Relaxed structures: Ti3Mo2Al2C3

One point defect at a time was put into Ti3Mo2Al2C3: C vacancy (site 3 of 3); Al vacancy (next to 6 Al and 6 Ti). The perfect cell has 40 atoms. Its lattice was held, and the atoms relaxed.

Ti3Mo2Al2C3 (R3m), relaxed in r2SCAN:
{"group": "R3m", "cell": {"a": 3.037, "c": 48.07}, "sites": [["Al", "3a", 0, 0, 0.4035], ["Al", "3a", 0, 0, 0.5961], ["C", "3a", 0, 0, 0.1401], ["C", "3a", 0, 0, 0.8601], ["C", "3a", 0, 0, 0.9996], ["Mo", "3a", 0, 0, 0.2175], ["Mo", "3a", 0, 0, 0.3081], ["Ti", "3a", 0, 0, 0.501], ["Ti", "3a", 0, 0, 0.6898], ["Ti", "3a", 0, 0, 0.7841]]}

Ti3Mo2Al2C3 (R3m), relaxed in PBEsol:
{"group": "R3m", "cell": {"a": 3.021, "c": 47.769}, "sites": [["Al", "3a", 0, 0, 0.4036], ["Al", "3a", 0, 0, 0.5961], ["C", "3a", 0, 0, 0.1402], ["C", "3a", 0, 0, 0.86], ["C", "3a", 0, 0, 0.9996], ["Mo", "3a", 0, 0, 0.2174], ["Mo", "3a", 0, 0, 0.3082], ["Ti", "3a", 0, 0, 0.5009], ["Ti", "3a", 0, 0, 0.6898], ["Ti", "3a", 0, 0, 0.7842]]}

Ti3Mo2Al2C3 (R3m), relaxed in r2SCAN+D3(BJ):
{"group": "R3m", "cell": {"a": 3.022, "c": 47.832}, "sites": [["Al", "3a", 0, 0, 0.4035], ["Al", "3a", 0, 0, 0.5961], ["C", "3a", 0, 0, 0.14], ["C", "3a", 0, 0, 0.8601], ["C", "3a", 0, 0, 0.9997], ["Mo", "3a", 0, 0, 0.2177], ["Mo", "3a", 0, 0, 0.308], ["Ti", "3a", 0, 0, 0.5009], ["Ti", "3a", 0, 0, 0.69], ["Ti", "3a", 0, 0, 0.7839]]}

A neutral C vacancy (site 3 of 3) in Ti3Mo2Al2C3 (R3m), 40-atom cell, relaxed in r2SCAN:
{"group": "R3m", "cell": {"a": 6.073, "c": 48.07}, "sites": [["Al", "3a", 0, 0, 0.4032], ["Al", "3a", 0, 0, 0.5976], ["Al", "9b", 0.1677, 0.3354, 0.9292], ["Al", "9b", 0.1677, 0.3355, 0.7368], ["C", "3a", 0, 0, 0.1402], ["C", "3a", 0, 0, 0.8604], ["C", "9b", 0.0001, 0.5, 0.1402], ["C", "9b", 0.1667, 0.3334, 0.1936], ["C", "9b", 0.1684, 0.3368, 0.3325], ["Mo", "3a", 0, 0, 0.2174], ["Mo", "3a", 0, 0, 0.3081], ["Mo", "9b", 0.0001, 0.5, 0.2178], ["Mo", "9b", 0.1668, 0.3336, 0.641], ["Ti", "3a", 0, 0, 0.5013], ["Ti", "3a", 0, 0, 0.6895], ["Ti", "3a", 0, 0, 0.7843], ["Ti", "9b", 0.0001, 0.5001, 0.5012], ["Ti", "9b", 0.1668, 0.3335, 0.1175], ["Ti", "9b", 0.1676, 0.3351, 0.0229]]}

A neutral C vacancy (site 3 of 3) in Ti3Mo2Al2C3 (R3m), 40-atom cell, relaxed in PBEsol:
{"group": "R3m", "cell": {"a": 6.042, "c": 47.769}, "sites": [["Al", "3a", 0, 0, 0.4033], ["Al", "3a", 0, 0, 0.5975], ["Al", "9b", 0.1674, 0.3348, 0.9293], ["Al", "9b", 0.1677, 0.3355, 0.7369], ["C", "3a", 0, 0, 0.1403], ["C", "3a", 0, 0, 0.8603], ["C", "9b", 0.0001, 0.5, 0.1403], ["C", "9b", 0.1667, 0.3334, 0.1936], ["C", "9b", 0.1682, 0.3364, 0.3325], ["Mo", "3a", 0, 0, 0.2173], ["Mo", "3a", 0, 0, 0.3083], ["Mo", "9b", 0.1667, 0.3334, 0.551], ["Mo", "9b", 0.167, 0.3339, 0.6411], ["Ti", "3a", 0, 0, 0.5012], ["Ti", "3a", 0, 0, 0.6895], ["Ti", "3a", 0, 0, 0.7844], ["Ti", "9b", 0.0001, 0.5001, 0.5011], ["Ti", "9b", 0.1668, 0.3335, 0.1176], ["Ti", "9b", 0.1673, 0.3347, 0.0229]]}

A neutral C vacancy (site 3 of 3) in Ti3Mo2Al2C3 (R3m), 40-atom cell, relaxed in r2SCAN+D3(BJ):
{"group": "R3m", "cell": {"a": 6.044, "c": 47.832}, "sites": [["Al", "3a", 0, 0, 0.4032], ["Al", "3a", 0, 0, 0.5976], ["Al", "9b", 0.1677, 0.3355, 0.7368], ["Al", "9b", 0.1677, 0.3355, 0.9293], ["C", "3a", 0, 0, 0.1401], ["C", "3a", 0, 0, 0.8604], ["C", "9b", 0.0001, 0.5, 0.1401], ["C", "9b", 0.1667, 0.3334, 0.1936], ["C", "9b", 0.1683, 0.3367, 0.3326], ["Mo", "3a", 0, 0, 0.2176], ["Mo", "3a", 0, 0, 0.308], ["Mo", "9b", 0.0002, 0.5001, 0.218], ["Mo", "9b", 0.167, 0.3339, 0.641], ["Ti", "3a", 0, 0, 0.5012], ["Ti", "3a", 0, 0, 0.6897], ["Ti", "3a", 0, 0, 0.7841], ["Ti", "9b", 0.0002, 0.5001, 0.5011], ["Ti", "9b", 0.1668, 0.3336, 0.1173], ["Ti", "9b", 0.1671, 0.3343, 0.0232]]}

A neutral Al vacancy (next to 6 Al and 6 Ti) in Ti3Mo2Al2C3 (R3m), 40-atom cell, relaxed in r2SCAN:
{"group": "R3m", "cell": {"a": 6.073, "c": 48.07}, "sites": [["Al", "3a", 0, 0, 0.5963], ["Al", "9b", 0.1672, 0.3344, 0.9295], ["Al", "9b", 0.1683, 0.3365, 0.7369], ["C", "3a", 0, 0, 0.0006], ["C", "3a", 0, 0, 0.1395], ["C", "3a", 0, 0, 0.86], ["C", "9b", 0.0001, 0.5, 0.8599], ["C", "9b", 0.0003, 0.5002, 0.1396], ["C", "9b", 0.1672, 0.3344, 0.3333], ["Mo", "3a", 0, 0, 0.2173], ["Mo", "3a", 0, 0, 0.3086], ["Mo", "9b", 0.0002, 0.5001, 0.3084], ["Mo", "9b", 0.1667, 0.3334, 0.5507], ["Ti", "3a", 0, 0, 0.5008], ["Ti", "3a", 0, 0, 0.6902], ["Ti", "3a", 0, 0, 0.7838], ["Ti", "9b", 0.0008, 0.5004, 0.784], ["Ti", "9b", 0.001, 0.5005, 0.5008], ["Ti", "9b", 0.1674, 0.3348, 0.0234]]}

A neutral Al vacancy (next to 6 Al and 6 Ti) in Ti3Mo2Al2C3 (R3m), 40-atom cell, relaxed in PBEsol:
{"group": "R3m", "cell": {"a": 6.042, "c": 47.769}, "sites": [["Al", "3a", 0, 0, 0.5963], ["Al", "9b", 0.0006, 0.5003, 0.4036], ["Al", "9b", 0.1671, 0.3342, 0.9295], ["C", "3a", 0, 0, 0.0005], ["C", "3a", 0, 0, 0.1396], ["C", "3a", 0, 0, 0.8599], ["C", "9b", 0.0001, 0.5, 0.8598], ["C", "9b", 0.0005, 0.5003, 0.1397], ["C", "9b", 0.1671, 0.3341, 0.3334], ["Mo", "3a", 0, 0, 0.2171], ["Mo", "3a", 0, 0, 0.3088], ["Mo", "9b", 0.0001, 0.5001, 0.3086], ["Mo", "9b", 0.1667, 0.3335, 0.5505], ["Ti", "3a", 0, 0, 0.5006], ["Ti", "3a", 0, 0, 0.6901], ["Ti", "3a", 0, 0, 0.784], ["Ti", "9b", 0.0006, 0.5003, 0.784], ["Ti", "9b", 0.0008, 0.5004, 0.5007], ["Ti", "9b", 0.1671, 0.3342, 0.0234]]}

A neutral Al vacancy (next to 6 Al and 6 Ti) in Ti3Mo2Al2C3 (R3m), 40-atom cell, relaxed in r2SCAN+D3(BJ):
{"group": "R3m", "cell": {"a": 6.044, "c": 47.832}, "sites": [["Al", "3a", 0, 0, 0.5963], ["Al", "9b", 0.1671, 0.3343, 0.9295], ["Al", "9b", 0.1686, 0.3373, 0.7369], ["C", "3a", 0, 0, 0.0008], ["C", "3a", 0, 0, 0.1393], ["C", "3a", 0, 0, 0.8599], ["C", "9b", 0.0001, 0.5, 0.8598], ["C", "9b", 0.0003, 0.5002, 0.1394], ["C", "9b", 0.1672, 0.3344, 0.3335], ["Mo", "3a", 0, 0, 0.2174], ["Mo", "3a", 0, 0, 0.3086], ["Mo", "9b", 0.0001, 0.5001, 0.3085], ["Mo", "9b", 0.1667, 0.3334, 0.5508], ["Ti", "3a", 0, 0, 0.5006], ["Ti", "3a", 0, 0, 0.6905], ["Ti", "3a", 0, 0, 0.7836], ["Ti", "9b", 0.0004, 0.5002, 0.7836], ["Ti", "9b", 0.0008, 0.5004, 0.5006], ["Ti", "9b", 0.1676, 0.3352, 0.0238]]}
